Relaxed structures: ThN

In ThN, one N atom in 16 was replaced by S, Cl or Br. All runs used one cell of 32 atoms, in which the atoms and the lattice relaxed.

S substituting for N in ThN (Fm-3m), 1 in 16, relaxed in r2SCAN (our DFT code):
{"group": "Im-3m", "cell": {"a": 10.412}, "sites": [["N", "6b", 0, 0, 0.5], ["N", "24h", 0, 0.2512, 0.2512], ["S", "2a", 0, 0, 0], ["Th", "8c", 0.25, 0.25, 0.25], ["Th", "12d", 0, 0.25, 0.5], ["Th", "12e", 0, 0, 0.263]]}

S substituting for N in ThN (Fm-3m), 1 in 16, relaxed in PBEsol (VASP):
{"group": "Im-3m", "cell": {"a": 10.324}, "sites": [["N", "6b", 0, 0, 0.5], ["N", "24h", 0, 0.2513, 0.2513], ["S", "2a", 0, 0, 0], ["Th", "8c", 0.25, 0.25, 0.25], ["Th", "12d", 0, 0.25, 0.5], ["Th", "12e", 0, 0, 0.2627]]}

Cl substituting for N in ThN (Fm-3m), 1 in 16, relaxed in r2SCAN (our DFT code):
{"group": "Im-3m", "cell": {"a": 10.399}, "sites": [["Cl", "2a", 0, 0, 0], ["N", "6b", 0, 0, 0.5], ["N", "24h", 0, 0.2509, 0.2509], ["Th", "8c", 0.25, 0.25, 0.25], ["Th", "12d", 0, 0.25, 0.5], ["Th", "12e", 0, 0, 0.264]]}

Cl substituting for N in ThN (Fm-3m), 1 in 16, relaxed in PBEsol (VASP):
{"group": "Im-3m", "cell": {"a": 10.31}, "sites": [["Cl", "2a", 0, 0, 0], ["N", "6b", 0, 0, 0.5], ["N", "24h", 0, 0.251, 0.251], ["Th", "8c", 0.25, 0.25, 0.25], ["Th", "12d", 0, 0.25, 0.5], ["Th", "12e", 0, 0, 0.2633]]}

Br substituting for N in ThN (Fm-3m), 1 in 16, relaxed in r2SCAN (our DFT code):
{"group": "Im-3m", "cell": {"a": 10.436}, "sites": [["Br", "2a", 0, 0, 0], ["N", "6b", 0, 0, 0.5], ["N", "24h", 0, 0.2511, 0.2511], ["Th", "8c", 0.25, 0.25, 0.25], ["Th", "12d", 0, 0.25, 0.5], ["Th", "12e", 0, 0, 0.269]]}

Br substituting for N in ThN (Fm-3m), 1 in 16, relaxed in PBEsol (VASP):
{"group": "Im-3m", "cell": {"a": 10.347}, "sites": [["Br", "2a", 0, 0, 0], ["N", "6b", 0, 0, 0.5], ["N", "24h", 0, 0.2512, 0.2512], ["Th", "8c", 0.25, 0.25, 0.25], ["Th", "12d", 0, 0.25, 0.5], ["Th", "12e", 0, 0, 0.2683]]}
